Relaxed structures: BiInSb6Te12

One point defect at a time was put into BiInSb6Te12: Sb vacancy (site 1 of 6); Te vacancy (site 1 of 12). The perfect cell has 40 atoms. Its lattice was held, and the atoms relaxed.

BiInSb6Te12 (P1), relaxed in r2SCAN+D3(BJ):
40
Lattice="-0.4362 4.2944 7.412 0.4341 4.2907 -7.41 -20.6312 2.1507 -0.0695" pbc="T T T"
Te 0.401 4.294 -7.398
Te -3.401 4.294 -5.144
Sb -18.356 6.445 -4.883
Bi -12.068 6.437 -4.502
Te -6.409 6.43 -4.104
Te 0.203 2.148 -3.704
Te -13.813 4.288 -3.295
Sb -8.151 4.287 -3.002
Sb -1.817 4.296 -2.575
Te -16.857 6.447 -2.307
Te -10.238 2.14 -1.811
Te -10.239 6.432 -1.81
Te -3.597 2.15 -1.452
Te -3.598 6.443 -1.451
Sb -18.623 4.301 -1.18
Sb -18.624 8.594 -1.179
In -12.229 4.299 -0.803
In -12.23 8.592 -0.802
Te -6.59 4.291 -0.437
Te -6.591 8.583 -0.436
Te -0.034 4.296 0.013
Te -13.897 2.156 0.266
Te -13.898 6.449 0.267
Sb -8.366 2.143 0.689
Sb -8.367 6.435 0.69
Sb -2.076 2.152 1.121
Sb -2.077 6.445 1.122
Te -17.043 4.301 1.386
Te -17.044 8.593 1.387
Te -10.376 4.291 1.764
Te -10.377 8.583 1.765
Te -3.836 4.296 2.267
Sb -18.791 6.447 2.528
Bi -12.504 6.438 2.909
Te -6.844 6.432 3.307
Te -0.232 2.15 3.707
Te -14.248 4.29 4.116
Sb -8.586 4.289 4.409
Sb -2.252 4.297 4.836
Te -17.292 6.449 5.104

BiInSb6Te12 (P1), relaxed in r2SCAN+D4:
40
Lattice="-0.4394 4.2991 7.4255 0.4357 4.2996 -7.426 -20.7706 2.1581 -0.0718" pbc="T T T"
Te 0.404 4.302 -7.414
Te -3.401 4.302 -5.155
Sb -18.495 6.461 -4.896
Bi -12.14 6.45 -4.514
Te -6.475 6.444 -4.115
Te 0.203 2.153 -3.71
Te -13.883 4.298 -3.304
Sb -8.214 4.297 -3.011
Sb -1.821 4.304 -2.581
Te -16.996 6.461 -2.316
Te -10.307 2.146 -1.814
Te -10.309 6.445 -1.815
Te -3.601 2.154 -1.454
Te -3.603 6.454 -1.455
Sb -18.762 4.313 -1.186
Sb -18.764 8.612 -1.187
In -12.304 4.307 -0.81
In -12.306 8.607 -0.81
Te -6.655 4.299 -0.44
Te -6.657 8.599 -0.44
Te -0.033 4.302 0.012
Te -13.968 2.16 0.265
Te -13.969 6.46 0.265
Sb -8.431 2.148 0.688
Sb -8.433 6.448 0.688
Sb -2.08 2.156 1.123
Sb -2.082 6.455 1.123
Te -17.185 4.311 1.386
Te -17.187 8.611 1.385
Te -10.444 4.299 1.768
Te -10.445 8.598 1.767
Te -3.839 4.302 2.27
Sb -18.933 6.46 2.53
Bi -12.577 6.45 2.912
Te -6.912 6.443 3.311
Te -0.235 2.153 3.716
Te -14.321 4.297 4.122
Sb -8.652 4.296 4.414
Sb -2.259 4.303 4.845
Te -17.433 6.461 5.11

A neutral Sb vacancy (site 1 of 6) in BiInSb6Te12 (P1), 40-atom cell, relaxed in r2SCAN+D3(BJ):
39
Lattice="-0.4362 4.2944 7.412 0.4341 4.2907 -7.41 -20.6312 2.1507 -0.0695" pbc="T T T"
Te -9.86 4.309 -5.629
Te -3.376 4.207 -5.183
Sb -18.474 6.416 -4.904
Bi -12.043 6.454 -4.494
Te -6.213 6.448 -4.103
Te 0.098 6.429 -3.705
Te -13.762 4.3 -3.29
Sb -7.996 4.336 -2.999
Sb -2.046 4.365 -2.623
Te -16.941 6.373 -2.292
Te -10.149 2.15 -1.803
Te -10.157 6.446 -1.814
Te -3.741 2.146 -1.459
Te -3.601 6.441 -1.372
Sb -18.883 4.271 -1.199
Sb -18.678 8.567 -1.173
In -12.145 4.309 -0.802
In -12.153 8.623 -0.811
Te -6.485 4.319 -0.412
Te -6.494 8.586 -0.409
Te -0.024 4.306 0.021
Te -0.037 8.514 0.032
Te -13.84 2.176 0.264
Te -13.808 6.47 0.267
Sb -8.25 2.161 0.731
Sb -8.325 6.449 0.703
Sb -2.275 2.13 1.199
Te -17.152 4.288 1.335
Te -17.118 8.575 1.388
Te -10.292 4.302 1.784
Te -3.796 4.365 2.205
Sb -18.897 6.437 2.516
Bi -12.434 6.453 2.925
Te -6.733 6.451 3.297
Te -0.25 6.425 3.664
Te -14.214 4.312 4.112
Sb -8.432 4.274 4.414
Sb -2.491 4.224 4.768
Te -17.363 6.463 5.111

A neutral Sb vacancy (site 1 of 6) in BiInSb6Te12 (P1), 40-atom cell, relaxed in rVV10:
39
Lattice="-0.4336 4.4051 7.5851 0.4312 4.4111 -7.5887 -20.4193 2.2096 -0.0679" pbc="T T T"
Te -9.781 4.427 -5.731
Te -3.446 4.367 -5.291
Sb -18.124 6.602 -5.023
Bi -11.998 6.631 -4.607
Te -6.006 6.634 -4.177
Te 0.15 6.598 -3.802
Te -13.77 4.421 -3.394
Sb -7.917 4.457 -3.083
Sb -1.984 4.466 -2.672
Te -16.662 6.56 -2.363
Te -10.09 6.626 -1.861
Te -10.069 2.205 -1.832
Te -3.718 2.198 -1.497
Te -3.579 6.619 -1.345
Sb -18.699 4.376 -1.247
Sb -18.392 8.802 -1.217
In -12.184 8.841 -0.875
In -12.157 4.433 -0.824
Te -6.35 4.44 -0.417
Te -6.356 8.817 -0.422
Te -0.047 4.416 0.016
Te -0.086 8.749 0.017
Te -13.867 2.226 0.285
Te -13.851 6.645 0.301
Sb -8.197 6.624 0.732
Sb -8.079 2.227 0.774
Sb -2.235 2.196 1.189
Te -16.83 4.402 1.348
Te -16.766 8.801 1.404
Te -10.214 4.414 1.843
Te -3.863 4.455 2.28
Sb -18.56 6.604 2.571
Bi -12.384 6.623 2.996
Te -6.611 6.626 3.385
Te -0.275 6.592 3.715
Te -14.249 4.42 4.155
Sb -8.355 4.384 4.516
Sb -2.393 4.356 4.907
Te -17.057 6.623 5.227

A neutral Sb vacancy (site 1 of 6) in BiInSb6Te12 (P1), 40-atom cell, relaxed in r2SCAN+D4:
39
Lattice="-0.4394 4.2991 7.4255 0.4357 4.2996 -7.426 -20.7706 2.1581 -0.0718" pbc="T T T"
Te -9.921 4.318 -5.645
Te -3.386 4.216 -5.194
Sb -18.62 6.432 -4.914
Bi -12.106 6.467 -4.507
Te -6.281 6.46 -4.117
Te 0.088 6.441 -3.713
Te -13.823 4.309 -3.3
Sb -8.056 4.344 -3.007
Sb -2.067 4.375 -2.628
Te -17.077 6.392 -2.301
Te -10.215 2.155 -1.807
Te -10.22 6.456 -1.818
Te -3.758 2.15 -1.461
Te -3.624 6.451 -1.381
Sb -19.01 4.285 -1.202
Sb -18.818 8.586 -1.179
In -12.21 4.319 -0.807
In -12.219 8.64 -0.816
Te -6.55 4.325 -0.418
Te -6.56 8.6 -0.415
Te -0.017 4.311 0.018
Te -0.029 8.535 0.027
Te -13.902 2.183 0.264
Te -13.87 6.483 0.264
Sb -8.318 2.165 0.726
Sb -8.388 6.46 0.7
Sb -2.294 2.133 1.206
Te -17.294 4.297 1.339
Te -17.268 8.592 1.39
Te -10.356 4.31 1.783
Te -3.814 4.368 2.209
Sb -19.043 6.449 2.52
Bi -12.5 6.465 2.927
Te -6.797 6.461 3.301
Te -0.247 6.434 3.679
Te -14.275 4.32 4.118
Sb -8.493 4.283 4.42
Sb -2.518 4.227 4.778
Te -17.503 6.477 5.115

A neutral Te vacancy (site 1 of 12) in BiInSb6Te12 (P1), 40-atom cell, relaxed in r2SCAN+D3(BJ):
39
Lattice="-0.4362 4.2944 7.412 0.4341 4.2907 -7.41 -20.6312 2.1507 -0.0695" pbc="T T T"
Te -3.346 4.3 -5.135
Sb -18.595 6.29 -4.788
Bi -12.083 6.439 -4.517
Te -6.435 6.424 -4.114
Te -20.345 4.282 -3.743
Te -13.821 4.288 -3.305
Sb -8.186 4.291 -3.019
Sb -1.771 4.275 -2.625
Te -16.899 6.421 -2.27
Te -10.274 2.127 -1.812
Te -10.259 6.447 -1.813
Te -3.579 2.181 -1.432
Te -3.604 6.432 -1.435
Sb -18.466 8.714 -1.227
In -12.251 4.292 -0.812
Sb -18.505 4.484 -0.798
In -12.306 8.593 -0.833
Te -6.618 4.29 -0.454
Te -6.602 8.59 -0.438
Te -20.611 6.463 -0.055
Te -0.035 0.016 0.001
Te -13.937 2.166 0.274
Te -13.925 6.432 0.265
Sb -8.392 2.135 0.682
Sb -8.383 6.439 0.679
Sb -1.955 2.186 1.118
Sb -2.029 6.495 1.193
Te -17.081 8.555 1.401
Te -10.398 8.58 1.748
Te -10.381 4.293 1.758
Te -3.812 4.299 2.237
Sb -18.641 6.244 2.237
Bi -12.52 6.435 2.896
Te -6.862 6.441 3.303
Te -0.235 2.169 3.711
Te -14.287 4.285 4.063
Sb -8.609 4.296 4.4
Sb -2.41 4.236 4.873
Te -17.299 6.511 5.053

A neutral Te vacancy (site 1 of 12) in BiInSb6Te12 (P1), 40-atom cell, relaxed in rVV10:
39
Lattice="-0.4336 4.4051 7.5851 0.4312 4.4111 -7.5887 -20.4193 2.2096 -0.0679" pbc="T T T"
Te -3.419 4.42 -5.246
Sb -18.293 6.473 -4.914
Bi -11.984 6.625 -4.639
Te -6.271 6.607 -4.193
Te -20.09 4.409 -3.837
Te -13.786 4.415 -3.433
Sb -8.087 4.425 -3.109
Sb -1.793 4.383 -2.68
Te -16.603 6.596 -2.332
Te -10.186 2.183 -1.831
Te -10.153 6.649 -1.845
Te -3.63 2.226 -1.469
Te -3.656 6.597 -1.465
Sb -18.239 8.902 -1.24
In -12.222 4.42 -0.873
Sb -18.275 4.536 -0.904
In -12.334 8.854 -0.93
Te -6.433 4.411 -0.443
Te -6.411 8.832 -0.435
Te -0.022 0.011 0.009
Te -20.403 6.618 -0.031
Te -13.93 2.257 0.306
Te -13.89 6.618 0.284
Sb -8.204 2.199 0.714
Sb -8.191 6.622 0.709
Sb -2.013 2.234 1.146
Sb -2.088 6.647 1.213
Te -16.782 8.775 1.433
Te -10.253 4.418 1.829
Te -10.267 8.82 1.823
Te -3.88 4.409 2.311
Sb -18.373 6.402 2.345
Bi -12.411 6.621 2.949
Te -6.69 6.626 3.397
Te -20.633 4.429 3.729
Te -14.27 4.411 4.069
Sb -8.506 4.42 4.492
Sb -2.41 4.337 4.993
Te -17.024 6.664 5.188

A neutral Te vacancy (site 1 of 12) in BiInSb6Te12 (P1), 40-atom cell, relaxed in r2SCAN+D4:
39
Lattice="-0.4394 4.2991 7.4255 0.4357 4.2996 -7.426 -20.7706 2.1581 -0.0718" pbc="T T T"
Te -3.35 4.309 -5.148
Sb -18.75 6.309 -4.804
Bi -12.153 6.451 -4.526
Te -6.501 6.436 -4.124
Te -20.493 4.298 -3.756
Te -13.889 4.296 -3.311
Sb -8.243 4.299 -3.024
Sb -1.779 4.285 -2.634
Te -17.041 6.437 -2.279
Te -10.338 2.132 -1.817
Te -10.326 6.456 -1.817
Te -3.586 2.187 -1.435
Te -3.614 6.444 -1.441
Sb -18.597 8.736 -1.238
In -12.325 4.3 -0.811
Sb -18.643 4.505 -0.803
In -12.361 8.607 -0.832
Te -6.687 4.297 -0.455
Te -6.673 8.604 -0.443
Te -20.754 6.477 -0.061
Te -0.04 0.017 0.001
Te -14.001 2.163 0.273
Te -13.992 6.447 0.264
Sb -8.463 2.138 0.682
Sb -8.454 6.45 0.678
Sb -1.956 2.189 1.118
Sb -2.039 6.51 1.192
Te -17.225 8.574 1.397
Te -10.452 4.299 1.759
Te -10.467 8.593 1.751
Te -3.819 4.306 2.238
Sb -18.78 6.263 2.232
Bi -12.595 6.444 2.901
Te -6.931 6.45 3.308
Te -0.243 2.171 3.717
Te -14.352 4.291 4.08
Sb -8.672 4.301 4.41
Sb -2.431 4.243 4.88
Te -17.434 6.522 5.054
